Crystal record: Ti3TaC (Pm-3m)

Ti3TaC was built from Ti3TaN (Pm-3m) by replacing N by C.

How was it computed?
r2SCAN: meta-GGA DFT (our DFT code), gave the structure
HSE06: hybrid DFT (our DFT code), relaxed for itself
PBEsol: plane-wave DFT (our DFT code), relaxed for itself
LDA (VWN)+SOC: all-electron DFT (FLEUR), at the r2SCAN geometry

Computing times, on virtual CPUs of a shared Intel Xeon server
Method | k-points | One run
r2SCAN (our DFT code) | 9×9×9 | 44 s on 1 CPU
r2SCAN (VASP) | 9×9×9 | not given
PBEsol (our DFT code) | 9×9×9 | 24 s on 1 CPU
LDA (VWN)+SOC (FLEUR) | 9×9×9 | not given
MS2 (GPAW) | 9×9×9 | not given
HSE06 (our DFT code) | 7×7×7 | 59 s on 2 CPUs
RPA@r2SCAN (VASP) | n/a | not given
PBEsol+DMFT (w2dynamics) | 16×16×16 | not given
One run is the wall time to compute the 5-atom cell from scratch, at fixed geometry with those k-points, plus any analysis of its bands, orbitals and charges, which differs between methods. The RPA's time for a cell covers about twenty starts of its program, on the primitive cell and several k-meshes, which count as one run. DMFT's k-points and times are for primitive cells, which can have fewer atoms, and one run covers its bands and all the iterations of its loop.

The formation energy's elemental references include diamond-cubic C. HSE06 tends to make a metal's bands too wide and its moments too large, so a GGA is often nearer to measurement. The density of states is a broadened average over interpolated bands, and can be 20% or more from the value at the Fermi level itself.

What does the calculation predict?
Formation energy (eV/atom): r2SCAN gives −0.319, HSE06 gives −0.322, PBEsol gives −0.274
Volume per atom (Å³): r2SCAN gives 14.98, HSE06 gives 14.87, PBEsol gives 14.61
Bulk modulus (GPa): HSE06 gives 180, PBEsol gives 179
Density of states at E_F (states/eV per atom): r2SCAN gives 0.92, HSE06 gives 0.85, PBEsol gives 0.97, LDA (VWN)+SOC gives 1.00
Shear modulus (GPa): HSE06 gives 79, PBEsol gives 82
Debye temperature from elasticity (K): HSE06 gives 438, PBEsol gives 446
Highest phonon at Γ (cm⁻¹): r2SCAN gives 597, PBEsol gives 621

It has no band gap in r2SCAN, and the states at the Fermi level are mainly Ti d and Ta d. It has none in HSE06 either. The machine-learned potential MACE-MPA-0 disagrees on the shear modulus, giving 56 GPa. Dynamical mean-field theory (PBEsol+DMFT in w2dynamics; U = 4.6 eV and J = 0.57 eV on Ti d) describes the paramagnet at 600 K. Such results depend on U and J. The paramagnet is a Fermi liquid. It has a mass enhancement of 1.1 and no large unscreened d moment.

What is known of its stability?
At 0 K, r2SCAN finds no imaginary vibration at the zone centre, though the machine-learned potential MACE-MPA-0 finds it unstable, with imaginary vibration at the zone centre (down to 53i cm⁻¹). The RPA's numerical error is about 5 meV per atom in a crystal with a clear gap and 15 in one without, or at times three times that, so it doesn't resolve smaller differences. In RPA@r2SCAN (VASP), at the r2SCAN geometry, this crystal's formation energy from the elements is −0.250 eV/atom.

Where are the atoms?
The crystal is cubic (Pm-3m). Its primitive cell in POSCAR format:
Ti3TaC
1.0
4.2156 0 0
0 4.2156 0
0 0 4.2156
C Ti Ta
1 3 1
Direct
0.5 0.5 0.5
0 0.5 0.5
0.5 0 0.5
0.5 0.5 0
0 0 0